Relaxed structures: LiF

The amount of O in strained LiF was varied, by putting it in place of one F atom in cells of 32, 16 and 8 atoms. In each cell the atoms and the lattice normal to the strained plane relaxed.

O substituting for F in LiF (I4/mmm), under -1.6% of biaxial strain in the (001) plane, 6.25% O, spin-polarized, relaxed in PBEsol (VASP):
{"group": "I4/mmm", "cell": {"a": 7.878, "c": 8.165}, "sites": [["F", "2a", 0, 0, 0], ["F", "4c", 0, 0.5, 0], ["F", "8h", 0.2466, 0.2466, 0], ["F", "16n", 0, 0.2493, 0.2501], ["Li", "4d", 0, 0.5, 0.25], ["Li", "4e", 0, 0, 0.236], ["Li", "8f", 0.25, 0.25, 0.25], ["Li", "8i", 0, 0.2521, 0], ["Li", "8j", 0, 0.2488, 0.5], ["O", "2b", 0, 0, 0.5]]}

O substituting for F in LiF (I4/mmm), under -1.6% of biaxial strain in the (001) plane, 12.5% O, spin-polarized, relaxed in PBEsol (VASP) (doubtful: the cells may differ in a second way, such as a distortion that only some of them made, so their differences needn't come from the stated change):
{"group": "I4/mmm", "cell": {"a": 5.57, "c": 8.153}, "sites": [["F", "2b", 0, 0, 0.5], ["F", "4c", 0, 0.5, 0], ["F", "8f", 0.25, 0.25, 0.25], ["Li", "4d", 0, 0.5, 0.25], ["Li", "4e", 0, 0, 0.25], ["Li", "8h", 0.2477, 0.2477, 0.5], ["O", "2a", 0, 0, 0]]}

O substituting for F in LiF (I4/mmm), under -1.6% of biaxial strain in the (001) plane, 25% O, spin-polarized, relaxed in PBEsol (VASP):
8
Lattice="2.7852 -2.7852 0 -2.7852 -2.7852 0 0 2.7852 -4.1357" pbc="T T T"
Li 0 0 -4.081
O 0 -2.785 -2.069
Li -1.393 -1.393 -2.068
Li 1.393 -1.393 -2.068
F 0 0 -2.068
Li 0 0 -0.054
F -1.393 -1.393 0
F 1.393 -1.393 0
